Relaxed structures: YAlCO

In YAlCO, every Al atom was replaced by Sc, Ga or In. Each began in the structure of YAlCO, and the atoms and the lattice relaxed within its symmetry.

YAlCO (R-3m), relaxed in LAK (VASP):
{"group": "R-3m", "cell": {"a": 3.475, "c": 31.141}, "sites": [["Al", "6c", 0, 0, 0.2405], ["C", "6c", 0, 0, 0.1143], ["O", "6c", 0, 0, 0.299], ["Y", "3a", 0, 0, 0], ["Y", "3b", 0, 0, 0.5]]}

YAlCO (R-3m), relaxed in SCAN+rVV10 (VASP):
{"group": "R-3m", "cell": {"a": 3.452, "c": 30.828}, "sites": [["Al", "6c", 0, 0, 0.2408], ["C", "6c", 0, 0, 0.1145], ["O", "6c", 0, 0, 0.2994], ["Y", "3a", 0, 0, 0], ["Y", "3b", 0, 0, 0.5]]}

YScCO (R-3m), relaxed in PBEsol (VASP):
{"group": "R-3m", "cell": {"a": 3.516, "c": 33.909}, "sites": [["C", "6c", 0, 0, 0.1197], ["O", "6c", 0, 0, 0.3026], ["Sc", "6c", 0, 0, 0.2419], ["Y", "3a", 0, 0, 0], ["Y", "3b", 0, 0, 0.5]]}

YScCO (R-3m), relaxed in SCAN+rVV10 (VASP):
{"group": "R-3m", "cell": {"a": 3.541, "c": 34.016}, "sites": [["C", "6c", 0, 0, 0.1194], ["O", "6c", 0, 0, 0.3025], ["Sc", "6c", 0, 0, 0.2418], ["Y", "3a", 0, 0, 0], ["Y", "3b", 0, 0, 0.5]]}

YGaCO (R-3m), relaxed in r2SCAN (VASP):
{"group": "R-3m", "cell": {"a": 3.476, "c": 31.378}, "sites": [["C", "6c", 0, 0, 0.1168], ["Ga", "6c", 0, 0, 0.2383], ["O", "6c", 0, 0, 0.2998], ["Y", "3a", 0, 0, 0], ["Y", "3b", 0, 0, 0.5]]}

YGaCO (R-3m), relaxed in SCAN+rVV10 (VASP):
{"group": "R-3m", "cell": {"a": 3.469, "c": 31.243}, "sites": [["C", "6c", 0, 0, 0.1169], ["Ga", "6c", 0, 0, 0.238], ["O", "6c", 0, 0, 0.2996], ["Y", "3a", 0, 0, 0], ["Y", "3b", 0, 0, 0.5]]}

YInCO (R-3m), relaxed in r2SCAN (VASP):
{"group": "R-3m", "cell": {"a": 3.608, "c": 33.429}, "sites": [["C", "6c", 0, 0, 0.122], ["In", "6c", 0, 0, 0.2384], ["O", "6c", 0, 0, 0.3031], ["Y", "3a", 0, 0, 0], ["Y", "3b", 0, 0, 0.5]]}

YInCO (R-3m), relaxed in LAK (VASP):
{"group": "R-3m", "cell": {"a": 3.635, "c": 33.895}, "sites": [["C", "6c", 0, 0, 0.1221], ["In", "6c", 0, 0, 0.2383], ["O", "6c", 0, 0, 0.3029], ["Y", "3a", 0, 0, 0], ["Y", "3b", 0, 0, 0.5]]}

YInCO (R-3m), relaxed in SCAN+rVV10 (VASP):
{"group": "R-3m", "cell": {"a": 3.598, "c": 33.26}, "sites": [["C", "6c", 0, 0, 0.122], ["In", "6c", 0, 0, 0.2381], ["O", "6c", 0, 0, 0.3029], ["Y", "3a", 0, 0, 0], ["Y", "3b", 0, 0, 0.5]]}

YGaCO (R-3m), held on the lattice of YAlCO, relaxed in r2SCAN (VASP):
{"group": "R-3m", "cell": {"a": 3.457, "c": 30.955}, "sites": [["C", "6c", 0, 0, 0.1166], ["Ga", "6c", 0, 0, 0.2383], ["O", "6c", 0, 0, 0.2999], ["Y", "3a", 0, 0, 0], ["Y", "3b", 0, 0, 0.5]]}
